Relaxed structures: RhPt2

The outermost plane of Pt on both faces of a (001) film of RhPt2 was replaced by Ni, Pd or Ir. The film has 12 atoms in its cell. They relaxed, at the in-plane lattice that an earlier step gave it.

A (001) film of RhPt2, about 12 Å thick, relaxed in PBEsol:
12
Lattice="3.8697 0 0 0 3.8697 0 0 0 22.7415" pbc="T T F"
Pt 1.935 0 6.554
Rh 0 1.935 6.589
Pt 0 0 8.464
Pt 1.935 1.935 8.46
Pt 1.935 0 10.417
Rh 0 1.935 10.412
Pt 0 0 12.325
Rh 1.935 1.935 12.33
Pt 1.935 0 14.277
Pt 0 1.935 14.282
Pt 0 0 16.187
Rh 1.935 1.935 16.152

A (001) film of RhPt2, about 12 Å thick, relaxed in r2SCAN:
12
Lattice="3.8697 0 0 0 3.8697 0 0 0 22.7415" pbc="T T F"
Pt 1.935 0 6.486
Rh 0 1.935 6.528
Pt 0 0 8.429
Pt 1.935 1.935 8.421
Pt 1.935 0 10.407
Rh 0 1.935 10.4
Pt 0 0 12.334
Rh 1.935 1.935 12.342
Pt 1.935 0 14.312
Pt 0 1.935 14.321
Rh 1.935 1.935 16.213
Pt 0 0 16.255

A (001) film of RhPt2, about 12 Å thick, with Ni for the outermost Pt, spin-polarized, relaxed in PBEsol:
12
Lattice="3.8697 0 0 0 3.8697 0 0 0 22.6247" pbc="T T F"
Rh 0 1.935 6.583
Ni 1.935 0 6.716
Pt 0 0 8.394
Pt 1.935 1.935 8.389
Pt 1.935 0 10.366
Rh 0 1.935 10.352
Pt 0 0 12.258
Rh 1.935 1.935 12.273
Pt 1.935 0 14.231
Pt 0 1.935 14.236
Ni 0 0 15.908
Rh 1.935 1.935 16.041

A (001) film of RhPt2, about 12 Å thick, with Ni for the outermost Pt, spin-polarized, relaxed in r2SCAN (doubtful):
12
Lattice="3.8697 0 0 0 3.8697 0 0 0 22.6247" pbc="T T F"
Rh 0 1.935 6.436
Ni 1.935 0 6.639
Pt 0 0 8.327
Pt 1.935 1.935 8.305
Pt 1.935 0 10.337
Rh 0 1.935 10.355
Pt 0 0 12.287
Rh 1.935 1.935 12.27
Pt 1.935 0 14.297
Pt 0 1.935 14.32
Ni 0 0 15.986
Rh 1.935 1.935 16.188

A (001) film of RhPt2, about 12 Å thick, with Pd for the outermost Pt, relaxed in PBEsol:
12
Lattice="3.8697 0 0 0 3.8697 0 0 0 22.6247" pbc="T T F"
Pd 1.935 0 6.45
Rh 0 1.935 6.582
Pt 0 0 8.409
Pt 1.935 1.935 8.395
Rh 0 1.935 10.338
Pt 1.935 0 10.375
Pt 0 0 12.25
Rh 1.935 1.935 12.286
Pt 1.935 0 14.215
Pt 0 1.935 14.229
Rh 1.935 1.935 16.042
Pd 0 0 16.174

A (001) film of RhPt2, about 12 Å thick, with Pd for the outermost Pt, relaxed in r2SCAN:
12
Lattice="3.8697 0 0 0 3.8697 0 0 0 22.6247" pbc="T T F"
Pd 1.935 0 6.36
Rh 0 1.935 6.526
Pt 0 0 8.374
Pt 1.935 1.935 8.353
Rh 0 1.935 10.32
Pt 1.935 0 10.371
Pt 0 0 12.254
Rh 1.935 1.935 12.305
Pt 1.935 0 14.251
Pt 0 1.935 14.271
Rh 1.935 1.935 16.098
Pd 0 0 16.265

A (001) film of RhPt2, about 12 Å thick, with Ir for the outermost Pt, relaxed in PBEsol:
12
Lattice="3.8697 0 0 0 3.8697 0 0 0 22.6247" pbc="T T F"
Rh 0 1.935 6.505
Ir 1.935 0 6.578
Pt 0 0 8.378
Pt 1.935 1.935 8.386
Pt 1.935 0 10.338
Rh 0 1.935 10.359
Pt 0 0 12.286
Rh 1.935 1.935 12.265
Pt 1.935 0 14.247
Pt 0 1.935 14.239
Ir 0 0 16.047
Rh 1.935 1.935 16.12

A (001) film of RhPt2, about 12 Å thick, with Ir for the outermost Pt, relaxed in r2SCAN:
12
Lattice="3.8697 0 0 0 3.8697 0 0 0 22.6247" pbc="T T F"
Rh 0 1.935 6.44
Ir 1.935 0 6.526
Pt 0 0 8.338
Pt 1.935 1.935 8.349
Pt 1.935 0 10.324
Rh 0 1.935 10.354
Pt 0 0 12.301
Rh 1.935 1.935 12.271
Pt 1.935 0 14.287
Pt 0 1.935 14.276
Ir 0 0 16.099
Rh 1.935 1.935 16.185
